Relaxed structures: Cd3ZnSSe3

One point defect at a time was put into Cd3ZnSSe3: Se vacancy (next to 2 Cd and 2 Zn); Se vacancy (next to 3 Cd and 1 Zn); Cd vacancy (next to 1 S and 3 Se). The perfect cell has 32 atoms. Its lattice was held, and the atoms relaxed.

Cd3ZnSSe3 (Amm2), relaxed in r2SCAN+D3(BJ)-ATM:
{"group": "Amm2", "cell": {"a": 4.179, "b": 8.388, "c": 11.889}, "sites": [["Cd", "2a", 0, 0, 0.5052], ["Cd", "4e", 0.5, 0.2466, 0.7469], ["S", "2b", 0.5, 0, 0.6249], ["Se", "2b", 0.5, 0, 0.1136], ["Se", "4d", 0, 0.2394, 0.8815], ["Zn", "2a", 0, 0, 0.9996]]}

A neutral Se vacancy (next to 2 Cd and 2 Zn) in Cd3ZnSSe3 (Amm2), 32-atom cell, relaxed in r2SCAN:
{"group": "Imm2", "cell": {"a": 8.423, "b": 16.78, "c": 11.938}, "sites": [["Cd", "4c", 0.173, 0.5, 0.2245], ["Cd", "4c", 0.2407, 0.5, 0.7477], ["Cd", "4d", 0, 0.1196, 0.5265], ["Cd", "4d", 0, 0.3735, 0.5014], ["Cd", "8e", 0.2464, 0.2488, 0.752], ["S", "2a", 0, 0, 0.649], ["S", "2b", 0, 0.5, 0.6236], ["S", "4d", 0, 0.2524, 0.6295], ["Se", "2a", 0, 0, 0.1179], ["Se", "4d", 0, 0.2402, 0.1162], ["Se", "8e", 0.2424, 0.1196, 0.8757], ["Se", "8e", 0.2452, 0.376, 0.8881], ["Zn", "4d", 0, 0.1175, 0.9906], ["Zn", "4d", 0, 0.3453, 0.9797]]}

A neutral Se vacancy (next to 2 Cd and 2 Zn) in Cd3ZnSSe3 (Amm2), 32-atom cell, relaxed in PBEsol:
{"group": "Imm2", "cell": {"a": 8.352, "b": 16.664, "c": 11.836}, "sites": [["Cd", "4c", 0.1741, 0, 0.7767], ["Cd", "4c", 0.2405, 0, 0.2524], ["Cd", "4d", 0, 0.1266, 0.4987], ["Cd", "4d", 0, 0.3805, 0.4731], ["Cd", "8e", 0.246, 0.2508, 0.2476], ["S", "2a", 0, 0, 0.3771], ["S", "2b", 0, 0.5, 0.3497], ["S", "4d", 0, 0.2476, 0.3707], ["Se", "2b", 0, 0.5, 0.8823], ["Se", "4d", 0, 0.2603, 0.8832], ["Se", "8e", 0.243, 0.3809, 0.1255], ["Se", "8e", 0.2462, 0.1237, 0.1118], ["Zn", "4d", 0, 0.1532, 0.0181], ["Zn", "4d", 0, 0.3822, 0.0096]]}

A neutral Se vacancy (next to 2 Cd and 2 Zn) in Cd3ZnSSe3 (Amm2), 32-atom cell, relaxed in r2SCAN+D3(BJ)-ATM:
{"group": "Imm2", "cell": {"a": 8.388, "b": 16.715, "c": 11.889}, "sites": [["Cd", "4c", 0.1733, 0.5, 0.2212], ["Cd", "4c", 0.2411, 0.5, 0.7478], ["Cd", "4d", 0, 0.1199, 0.5274], ["Cd", "4d", 0, 0.3737, 0.5008], ["Cd", "8e", 0.2466, 0.2493, 0.7527], ["S", "2a", 0, 0, 0.6501], ["S", "2b", 0, 0.5, 0.6236], ["S", "4d", 0, 0.253, 0.6298], ["Se", "2a", 0, 0, 0.1175], ["Se", "4d", 0, 0.2396, 0.1163], ["Se", "8e", 0.2426, 0.1191, 0.8744], ["Se", "8e", 0.2453, 0.3764, 0.8892], ["Zn", "4d", 0, 0.1173, 0.9896], ["Zn", "4d", 0, 0.3466, 0.9822]]}

A neutral Se vacancy (next to 3 Cd and 1 Zn) in Cd3ZnSSe3 (Amm2), 32-atom cell, relaxed in r2SCAN:
31
Lattice="0 8.4231 0 8.3898 -4.2115 -5.9688 -8.3898 4.2115 -5.9688" pbc="T T T"
Zn 0 0.08 -11.932
Cd 0 4.234 -11.851
S -2.043 4.42 -10.322
S 2.043 4.42 -10.322
Cd -2.132 2.245 -9.025
Cd 2.132 2.245 -9.025
Cd -1.591 6.48 -8.699
Cd 1.591 6.48 -8.699
Se 0 2.1 -7.431
Se -4.235 2.206 -7.408
Se 4.235 2.206 -7.408
Se -4.063 6.262 -7.422
Se 4.063 6.262 -7.422
Cd 0 7.956 -6.451
Zn -4.233 4.232 -6.018
Zn 4.233 4.232 -6.018
Cd 4.262 0.022 -5.852
Cd -4.262 8.446 -5.852
Zn 0 3.642 -5.618
S 1.986 -0.062 -4.669
S -1.986 8.361 -4.669
Se -2.119 4.173 -4.591
Se 2.119 4.173 -4.591
Se -6.303 4.268 -4.583
Se 6.303 4.268 -4.583
Cd -2.171 1.94 -3.052
Cd 2.171 1.94 -3.052
Cd -2.051 6.399 -3.059
Cd 2.051 6.399 -3.059
Se 0 2.059 -1.469
Se 0 6.452 -1.4

A neutral Se vacancy (next to 3 Cd and 1 Zn) in Cd3ZnSSe3 (Amm2), 32-atom cell, relaxed in PBEsol:
31
Lattice="0 8.3519 0 8.3318 -4.1759 -5.918 -8.3318 4.1759 -5.918" pbc="T T T"
Zn 0 0.078 -11.828
Cd 0 4.194 -11.744
S -2.027 4.386 -10.231
S 2.027 4.386 -10.231
Cd -2.116 2.227 -8.948
Cd 2.116 2.227 -8.948
Cd -1.577 6.427 -8.62
Cd 1.577 6.427 -8.62
Se 0 2.069 -7.372
Se -4.035 6.213 -7.366
Se 4.035 6.213 -7.366
Se -4.205 2.182 -7.346
Se 4.205 2.182 -7.346
Cd 0 7.884 -6.397
Zn -4.204 4.198 -5.965
Zn 4.204 4.198 -5.965
Cd 4.235 0.019 -5.798
Cd -4.235 8.371 -5.798
Zn 0 3.626 -5.577
S 1.97 -0.064 -4.636
S -1.97 8.288 -4.636
Se -2.112 4.142 -4.548
Se 2.112 4.142 -4.548
Se -6.261 4.229 -4.538
Se 6.261 4.229 -4.538
Cd -2.151 1.925 -3.033
Cd 2.151 1.925 -3.033
Cd -2.038 6.349 -3.032
Cd 2.038 6.349 -3.032
Se 0 2.043 -1.46
Se 0 6.392 -1.388

A neutral Se vacancy (next to 3 Cd and 1 Zn) in Cd3ZnSSe3 (Amm2), 32-atom cell, relaxed in r2SCAN+D3(BJ)-ATM:
31
Lattice="0 8.3879 0 8.3577 -4.1939 -5.9445 -8.3577 4.1939 -5.9445" pbc="T T T"
Zn 0 0.079 -11.879
Cd 0 4.214 -11.802
S -2.034 4.406 -10.275
S 2.034 4.406 -10.275
Cd -2.124 2.232 -8.991
Cd 2.124 2.232 -8.991
Cd -1.575 6.447 -8.648
Cd 1.575 6.447 -8.648
Se 0 2.085 -7.402
Se -4.22 2.197 -7.379
Se 4.22 2.197 -7.379
Se -4.047 6.237 -7.394
Se 4.047 6.237 -7.394
Cd 0 7.91 -6.425
Zn -4.221 4.215 -5.992
Zn 4.221 4.215 -5.992
Cd 4.25 0.023 -5.827
Cd -4.25 8.411 -5.827
Zn 0 3.636 -5.605
S 1.974 -0.059 -4.657
S -1.974 8.329 -4.657
Se -6.279 4.242 -4.559
Se -2.112 4.161 -4.578
Se 2.112 4.161 -4.578
Se 6.279 4.242 -4.559
Cd -2.162 1.936 -3.045
Cd 2.162 1.936 -3.045
Cd -2.042 6.375 -3.049
Cd 2.042 6.375 -3.049
Se 0 2.05 -1.464
Se 0 6.425 -1.393

A neutral Cd vacancy (next to 1 S and 3 Se) in Cd3ZnSSe3 (Amm2), 32-atom cell, relaxed in r2SCAN:
31
Lattice="0 8.4231 0 8.3898 -4.2115 -5.9688 -8.3898 4.2115 -5.9688" pbc="T T T"
Cd 0.004 4.113 -11.922
Cd -2.125 2.14 -8.987
Cd 2.097 2.137 -8.98
Cd -2.203 6.275 -8.961
Cd 2.097 6.281 -8.984
Se -4.378 6.194 -7.477
Se -4.215 2.175 -7.368
Se -0.011 2.201 -7.377
Se 4.206 2.201 -7.377
Se -0.032 6.252 -7.384
Se 4.227 6.252 -7.384
Zn 0.059 4.23 -5.951
Zn 4.136 4.23 -5.951
Zn -4.193 4.258 -6.015
Cd -4.199 8.325 -5.953
Cd 0.079 0.017 -5.836
Cd 4.116 0.017 -5.836
Se -6.292 4.207 -4.606
Se -2.089 4.21 -4.618
Se 2.097 4.189 -4.582
Se 6.284 4.21 -4.618
S 6.296 -0.001 -4.491
S -6.292 8.421 -4.477
S -2.102 8.422 -4.491
S 2.097 0.105 -4.373
Cd 2.097 6.379 -3.081
Cd -1.992 2.064 -2.992
Cd -2.07 6.352 -3.018
Se 0.183 1.982 -1.508
Se 0.02 6.386 -1.399
Zn -0.002 0.046 -0.046

A neutral Cd vacancy (next to 1 S and 3 Se) in Cd3ZnSSe3 (Amm2), 32-atom cell, relaxed in PBEsol:
31
Lattice="0 8.3519 0 8.3318 -4.1759 -5.918 -8.3318 4.1759 -5.918" pbc="T T T"
Cd 0 4.069 -11.829
Cd -2.11 2.124 -8.911
Cd 2.083 2.122 -8.904
Cd -2.186 6.221 -8.872
Cd 2.083 6.226 -8.91
Se -4.383 6.146 -7.448
Se -4.189 2.155 -7.311
Se -0.011 2.178 -7.313
Se 4.176 2.178 -7.313
Se -0.027 6.202 -7.317
Se 4.192 6.202 -7.317
Zn -4.161 4.235 -5.971
Zn 0.068 4.193 -5.886
Zn 4.098 4.193 -5.886
Cd -4.166 8.245 -5.911
Cd 0.086 0.016 -5.775
Cd 4.08 0.016 -5.775
Se -6.249 4.173 -4.571
Se -2.077 4.172 -4.577
Se 6.243 4.172 -4.577
S 6.255 0.002 -4.456
Se 2.083 4.117 -4.507
S -2.089 8.354 -4.456
S -6.249 8.349 -4.449
S 2.083 0.132 -4.31
Cd 2.083 6.323 -3.072
Cd -1.979 2.045 -2.954
Cd -2.056 6.3 -2.993
Se 0.217 1.97 -1.53
Se 0.023 6.33 -1.393
Zn -0.004 0.059 -0.053

A neutral Cd vacancy (next to 1 S and 3 Se) in Cd3ZnSSe3 (Amm2), 32-atom cell, relaxed in r2SCAN+D3(BJ)-ATM:
31
Lattice="0 8.3879 0 8.3577 -4.1939 -5.9445 -8.3577 4.1939 -5.9445" pbc="T T T"
Cd -2.114 2.131 -8.951
Cd 2.089 2.127 -8.943
Cd -2.191 6.252 -8.92
Cd 2.089 6.255 -8.945
Se -4.384 6.167 -7.473
Se -4.199 2.165 -7.341
Se -0.01 2.192 -7.343
Se 4.189 2.192 -7.343
Se -0.029 6.227 -7.344
Se 4.208 6.227 -7.344
Zn -4.18 4.247 -5.999
Zn 0.063 4.21 -5.915
Zn 4.115 4.21 -5.915
Cd -8.351 8.282 -5.94
Cd -4.185 8.282 -5.94
Cd 0.083 0.021 -5.801
Cd 4.096 0.021 -5.801
Se -6.268 4.189 -4.59
Se -2.088 4.193 -4.603
Se 6.266 4.193 -4.603
S 6.28 0.001 -4.476
Se 2.089 4.145 -4.539
S -6.268 8.386 -4.462
S -2.101 8.389 -4.476
S 2.089 0.128 -4.331
Cd 2.089 6.349 -3.077
Cd -1.988 2.058 -2.975
Cd -2.065 6.325 -3.007
Se 0.205 1.973 -1.528
Se 0.02 6.359 -1.397
Zn 0.002 0.053 -0.055
